Relaxed structures: Mg4Au2In

One point defect at a time was put into Mg4Au2In: Mg vacancy (10-fold site); Mg interstitial. The perfect cell has 28 atoms. Its lattice was held, and the atoms relaxed.

Mg4Au2In (R-3m), relaxed in PBEsol (our DFT code):
{"group": "R-3m", "cell": {"a": 4.656, "c": 22.393}, "sites": [["Au", "6c", 0, 0, 0.2531], ["In", "3a", 0, 0, 0], ["Mg", "6c", 0, 0, 0.1324], ["Mg", "6c", 0, 0, 0.3902]]}

Mg4Au2In (R-3m), relaxed in MS1 (VASP):
{"group": "R-3m", "cell": {"a": 4.662, "c": 22.419}, "sites": [["Au", "6c", 0, 0, 0.2534], ["In", "3a", 0, 0, 0], ["Mg", "6c", 0, 0, 0.1323], ["Mg", "6c", 0, 0, 0.3892]]}

A neutral Mg vacancy (10-fold site) in Mg4Au2In (R-3m), 28-atom cell, relaxed in r2SCAN (our DFT code):
{"group": "R3m", "cell": {"a": 9.325, "c": 22.552}, "sites": [["Au", "3a", 0, 0, 0.2502], ["Au", "3a", 0, 0, 0.7497], ["Au", "9b", 0.0033, 0.5016, 0.2475], ["Au", "9b", 0.0037, 0.5019, 0.7519], ["In", "3a", 0, 0, 0.4999], ["In", "9b", 0.0626, 0.5313, 0.5068], ["Mg", "3a", 0, 0, 0.1243], ["Mg", "3a", 0, 0, 0.3682], ["Mg", "3a", 0, 0, 0.6307], ["Mg", "9b", 0.0015, 0.5007, 0.6322], ["Mg", "9b", 0.0059, 0.503, 0.1054], ["Mg", "9b", 0.0093, 0.5047, 0.8814], ["Mg", "9b", 0.17, 0.3399, 0.7039]]}

A neutral Mg vacancy (10-fold site) in Mg4Au2In (R-3m), 28-atom cell, relaxed in PBEsol (our DFT code):
{"group": "R3m", "cell": {"a": 9.311, "c": 22.393}, "sites": [["Au", "3a", 0, 0, 0.2499], ["Au", "3a", 0, 0, 0.7502], ["Au", "9b", 0.0026, 0.5013, 0.2463], ["Au", "9b", 0.0041, 0.502, 0.7532], ["In", "3a", 0, 0, 0.4999], ["In", "9b", 0.065, 0.5325, 0.5068], ["Mg", "3a", 0, 0, 0.1243], ["Mg", "3a", 0, 0, 0.3681], ["Mg", "3a", 0, 0, 0.6309], ["Mg", "9b", 0.0017, 0.5009, 0.6325], ["Mg", "9b", 0.0056, 0.5028, 0.1039], ["Mg", "9b", 0.0092, 0.5046, 0.8826], ["Mg", "9b", 0.1705, 0.3409, 0.7035]]}

A neutral Mg vacancy (10-fold site) in Mg4Au2In (R-3m), 28-atom cell, relaxed in MS1 (VASP):
{"group": "R3m", "cell": {"a": 9.323, "c": 22.419}, "sites": [["Au", "3a", 0, 0, 0.25], ["Au", "3a", 0, 0, 0.7511], ["Au", "9b", 0.0024, 0.5012, 0.2456], ["Au", "9b", 0.0036, 0.5018, 0.7528], ["In", "3a", 0, 0, 0.5009], ["In", "9b", 0.0633, 0.5316, 0.5065], ["Mg", "3a", 0, 0, 0.1243], ["Mg", "3a", 0, 0, 0.3684], ["Mg", "3a", 0, 0, 0.6313], ["Mg", "9b", 0.0015, 0.5008, 0.6322], ["Mg", "9b", 0.0064, 0.5032, 0.1054], ["Mg", "9b", 0.0094, 0.5047, 0.882], ["Mg", "9b", 0.17, 0.3401, 0.7035]]}

A neutral Mg interstitial in Mg4Au2In (R-3m), 28-atom cell, relaxed in r2SCAN (our DFT code):
29
Lattice="4.6627 -2.692 7.5174 0 5.384 7.5174 -4.6627 -2.692 7.5174" pbc="T T T"
Mg -0.319 0.081 2.786
Au -0.153 -0.033 5.425
Mg -2.465 -1.277 6.116
Mg -0.256 2.637 6.236
Mg 2.183 -1.339 6.325
Mg 0.018 0.183 8.115
Au 2.034 -1.425 9.239
Au -2.532 -1.245 9.266
Au -0.039 2.762 9.313
Mg 2.162 1.168 10.303
Mg -2.4 1.399 10.351
Mg 1.319 -3.65 10.709
Mg -0.251 -0.931 10.709
Mg -0.124 2.713 12.03
Mg -2.703 -1.27 12.126
Mg 2.314 -1.263 12.063
Au -0.249 -2.743 12.75
Au 2.146 1.369 12.943
Au -2.432 1.381 13.026
Mg -0.087 -0.011 13.633
In 2.041 -1.421 15.025
In -2.406 -0.541 15.171
In -4.083 2.364 15.171
In -0.392 2.559 15.385
Mg 2.419 1.41 15.632
Mg -0.369 -2.812 15.809
Au -0.093 -0.085 16.784
Mg -2.077 1.586 18.006
Mg -0.201 -0.22 19.644

A neutral Mg interstitial in Mg4Au2In (R-3m), 28-atom cell, relaxed in PBEsol (our DFT code):
29
Lattice="4.6557 -2.688 7.4643 0 5.3759 7.4643 -4.6557 -2.688 7.4643" pbc="T T T"
Mg -0.32 0.096 2.766
Au -0.155 -0.037 5.396
Mg -2.464 -1.273 6.075
Mg -0.253 2.635 6.173
Mg 2.178 -1.338 6.28
Mg 0.024 0.187 8.065
Au 2.024 -1.427 9.166
Au -2.53 -1.228 9.186
Au -0.042 2.756 9.239
Mg 2.171 1.158 10.23
Mg -2.398 1.396 10.286
Mg 1.305 -3.641 10.634
Mg -0.253 -0.942 10.634
Mg -0.125 2.708 11.948
Mg -2.701 -1.269 12.037
Mg 2.314 -1.259 11.973
Au -0.248 -2.738 12.684
Au -2.421 1.383 12.949
Au 2.138 1.367 12.86
Mg -0.087 -0.015 13.539
In 2.043 -1.416 14.919
In -2.403 -0.521 15.071
In -4.061 2.35 15.071
In -0.405 2.547 15.274
Mg 2.421 1.411 15.529
Mg -0.372 -2.81 15.698
Au -0.081 -0.094 16.651
Mg -2.081 1.579 17.854
Mg -0.202 -0.222 19.502

A neutral Mg interstitial in Mg4Au2In (R-3m), 28-atom cell, relaxed in MS1 (VASP):
29
Lattice="4.6616 -2.6914 7.4731 0 5.3828 7.4731 -4.6616 -2.6914 7.4731" pbc="T T T"
Mg -0.316 0.085 2.765
Au -0.156 -0.036 5.398
Mg -2.454 -1.281 6.1
Mg -0.256 2.636 6.193
Mg 2.186 -1.337 6.292
Mg 0.016 0.182 8.071
Au 2.027 -1.428 9.185
Au -2.525 -1.24 9.179
Au -0.044 2.759 9.227
Mg 2.166 1.169 10.239
Mg -2.411 1.392 10.293
Mg 1.308 -3.648 10.651
Mg -0.255 -0.941 10.651
Mg 2.321 -1.259 11.992
Mg -0.128 2.71 11.953
Mg -2.705 -1.273 12.055
Au -0.229 -2.731 12.709
Au 2.141 1.367 12.871
Au -2.433 1.379 12.968
Mg -0.086 0 13.573
In 2.04 -1.421 14.936
In -2.409 -0.535 15.079
In -4.079 2.357 15.079
In -0.39 2.559 15.305
Mg 2.416 1.408 15.544
Mg -0.365 -2.809 15.73
Au -0.086 -0.081 16.652
Mg -2.079 1.584 17.87
Mg -0.205 -0.221 19.528
